Relaxed structures: PbSnCS

In PbSnCS, every S atom was replaced by O or Se. Each began in the structure of PbSnCS, and the atoms and the lattice relaxed within its symmetry.

PbSnCSe (P3m1), held on the lattice of PbSnCS, relaxed in rev-vdW-DF2 (VASP):
{"group": "P3m1", "cell": {"a": 3.672, "c": 8.141}, "sites": [["C", "1a", 0, 0, 0.919], ["Pb", "1a", 0, 0, 0.5424], ["Se", "1c", "2/3", "1/3", 0.3187], ["Sn", "1c", "2/3", "1/3", 0.9699]]}
